Nb4NiPdS8 (P-1)

Nb4NiPdS8 was built from Nb2PdTe4 (C2/m) by replacing Te by S, then replacing 50% of the Pd by Ni in an ordered pattern.

r2SCAN: meta-GGA DFT (our DFT code), gave the structure
HSE06: hybrid DFT (our DFT code), at the r2SCAN geometry
PBEsol: plane-wave DFT (our DFT code), relaxed for itself

Computing times, on virtual CPUs of a shared Intel Xeon server
Method | k-points | One run
r2SCAN (our DFT code) | 6×6×6 | 2.5 min on 2 CPUs
r2SCAN (VASP) | 6×6×6 | not given
PBEsol (our DFT code) | 6×6×6 | 3.9 min on 1 CPU
r2SCAN (our DFT code, second run) | 6×6×6 | 96 s on 2 CPUs
HSE06 (our DFT code) | 6×6×6 | 2.4 min on 8 CPUs
PBEsol+DMFT (w2dynamics) | 6×6×6 | not given
One run is the wall time to compute the 14-atom cell from scratch, at fixed geometry with those k-points, plus any analysis of its bands, orbitals and charges, which differs between methods. DMFT's k-points and times are for primitive cells, which can have fewer atoms, and one run covers its bands and all the iterations of its loop.

The properties listed below are for a state with no moment on Ni. The formation energy's elemental references include the S8 molecule. HSE06 tends to make a metal's bands too wide and its moments too large, so a GGA is often nearer to measurement. The density of states is a broadened average over interpolated bands, and can be 20% or more from the value at the Fermi level itself.

The crystal is triclinic (P-1). Its primitive cell in POSCAR format:
Nb4NiPdS8
1.0
-6.4072 -1.6921 0.0533
-0.0037 6.7827 -0.0014
2.5649 3.391 -5.5318
Nb Ni Pd S
4 1 1 8
Direct
0.4859 0.0241 0.6941
0.487 0.5259 0.6936
0.513 0.4741 0.3064
0.5141 0.9759 0.3059
0 0 0
0 0.5 0
0.7895 0.1712 0.5526
0.7839 0.6759 0.5381
0.2161 0.3241 0.4619
0.2105 0.8288 0.4474
0.2687 0.8334 0.9799
0.2719 0.3226 0.98
0.7281 0.6774 0.02
0.7313 0.1666 0.0201

Formation energy (eV/atom): r2SCAN gives −1.035, PBEsol gives −0.986
Volume per atom (Å³): r2SCAN gives 17.11, PBEsol gives 16.36
Bulk modulus (GPa): PBEsol gives 113
Density of states within 0.4 eV of E_F (states/eV per atom): r2SCAN gives 0.57, HSE06 gives 0.40, PBEsol gives 0.60

It has no band gap in r2SCAN. It has none in HSE06 either. The tight-binding model GFN1-xTB disagrees on the density of states within 0.4 eV of E_F, giving 0.96 states/eV per atom. Dynamical mean-field theory (PBEsol+DMFT in w2dynamics; U = 3 eV and J = 0.48 eV on Nb d; U = 8.5 eV and J = 0.93 eV on Ni d; U = 5.1 eV and J = 0.7 eV on Pd d; a static U of 3 eV on S p) describes the paramagnet at 600 K. Such results depend on U and J, and some true Mott insulators stay metals. The paramagnet is a Fermi liquid. It has a mass enhancement of 1.6 and no large unscreened d moment.

At 0 K, PBEsol finds no imaginary vibration at the zone centre. Its r2SCAN energy of mixing from Nb2PdS4 and Nb2NiS4 in the C2/m structure is +8 meV/atom.